Crystal record: Mg2ZnGa5 (Cmmm)

This crystal was built from HfGa3 (I4/mmm) by replacing 16.7% of the Ga by Zn in an ordered pattern, then replacing Hf by Mg.

Method
The DFT code relaxed the cell in PBEsol, with the DFT code's soft PAW datasets, plane waves to 420 eV, Gaussian smearing of 0.1 eV. A copy was also relaxed with the hybrid HSE06 and the machine-learned potential PET-MAD-S 1.6.

Computing times, on virtual CPUs of a shared AMD EPYC server
Method | k-points | One run
PBEsol | 8×8×7 | 45 s on 1 CPU
r2SCAN | 8×8×7 | 34 s on 1 CPU
HSE06 | 7×7×6 | 58 s on 6 CPUs
HISS+SOC | 7×7×6 | 3.4 min on 16 CPUs
PET-MAD-S 1.6 | n/a | under 1 s on 1 CPU
One run is the wall time to compute the 8-atom cell from scratch, at fixed geometry with those k-points, plus any analysis of its bands, orbitals and charges, which differs between methods.

PBEsol: This metal's shear constants change too much with the k-mesh or smearing to give. HSE06 tends to make a metal's bands too wide and its moments too large, so a GGA is often nearer to measurement. The density of states is a broadened average over interpolated bands, and can be 20% or more from the value at the Fermi level itself.

Structure
The crystal is orthorhombic (Cmmm). Its primitive cell in extended XYZ format, in Å:
8
Lattice="-2.0282 -2.0282 -4.1905 2.0282 2.0282 -4.1905 4.0944 -4.0944 0" pbc="T T T"
Zn 0 0 -4.19
Ga 2.047 -2.047 0
Ga 2.024 0.004 -2.095
Ga 2.071 -4.099 -2.095
Ga -0.004 -2.024 -2.095
Ga 4.099 -2.071 -2.095
Mg 0 0 0
Mg 2.047 -2.047 -4.19

Properties
Property | Method and value
Formation energy (eV/atom) | PBEsol gives −0.078, HSE06 gives −0.051, PET-MAD-S 1.6 gives −0.023
Volume per atom (Å³) | PBEsol gives 17.40, HSE06 gives 18.01, PET-MAD-S 1.6 gives 17.64
Bulk modulus (GPa) | PBEsol gives 58, PET-MAD-S 1.6 gives 56
Density of states at E_F (states/eV per atom) | PBEsol gives 0.37, HSE06 gives 0.33
Highest phonon at Γ (cm⁻¹) | PBEsol gives 246, HSE06 gives 235, PET-MAD-S 1.6 gives 241

It has no band gap in PBEsol, and the states at the Fermi level are mainly Ga p and Ga s. It has none in HSE06 or HISS+SOC either.

Stability
At 0 K, PET-MAD-S 1.6 finds no imaginary vibration in a supercell of 64 atoms.